Tetragonal Co2HfPt2 from first principles

Co2HfPt2 was derived from Co2HfSi2 (I4/mmm) by replacing Si by Pt.

Method
The geometry is from PBEsol (VASP, 500 eV cutoff) under symmetry constraints. Single-point runs followed with all-electron LDA (VWN) (FLEUR). Values from the machine-learned potential MACE-MPA-0 follow a separate relaxation.

Computing times, on virtual CPUs of a shared server
Method | k-points | One run
PBEsol (VASP) | 11×11×11 | not given
LDA (VWN) (FLEUR) | 11×11×11 | 5.6 min on 8 CPUs
MACE-MPA-0 | n/a | under 1 s on 1 CPU
One run is the wall time to compute the 5-atom cell from scratch, at fixed geometry with those k-points, plus any analysis of its bands, orbitals and charges, which differs between methods.

The cell's proportions changed by 47% as it relaxed. A machine-learned potential finds that this structure, once disturbed, distorts and gains at least 85 meV per atom. The density of states is a broadened average over interpolated bands, and can be 20% or more from the value at the Fermi level itself. Bulk Co2HfPt2 was computed with parallel spins. At its relaxed geometry under PBEsol, the lower of two antiparallel starts ends about 25 meV per magnetic atom higher, and no other order was tried.

Structure
data_Co2HfPt2
_symmetry_space_group_name_H-M 'I4/mmm'
_symmetry_Int_Tables_number 139
_cell_length_a 3.415
_cell_length_b 3.415
_cell_length_c 12.977
_cell_angle_alpha 90
_cell_angle_beta 90
_cell_angle_gamma 90
loop_
_atom_site_label
_atom_site_fract_x
_atom_site_fract_y
_atom_site_fract_z
Pt1 0 0 0.3967
Co1 0 0.5 0.25
Hf1 0 0 0

Properties
Property | PBEsol | MACE-MPA-0 | LDA (VWN)
Formation energy (eV/atom) | −0.344 | −0.397 | n/a
Spin moment per atom (μB) | 0.63 | n/a | 0.60
Volume per atom (Å³) | 15.13 | 15.76 | n/a
Bulk modulus (GPa) | n/a | 199 | n/a
Density of states at E_F (states/eV per atom) | 0.86 | n/a | 0.93

It has no band gap in PBEsol, and the states at the Fermi level are mainly Co d.

Stability
At 0 K, MACE-MPA-0 finds it unstable, with imaginary vibration in a supercell of 80 atoms (down to 76i cm⁻¹).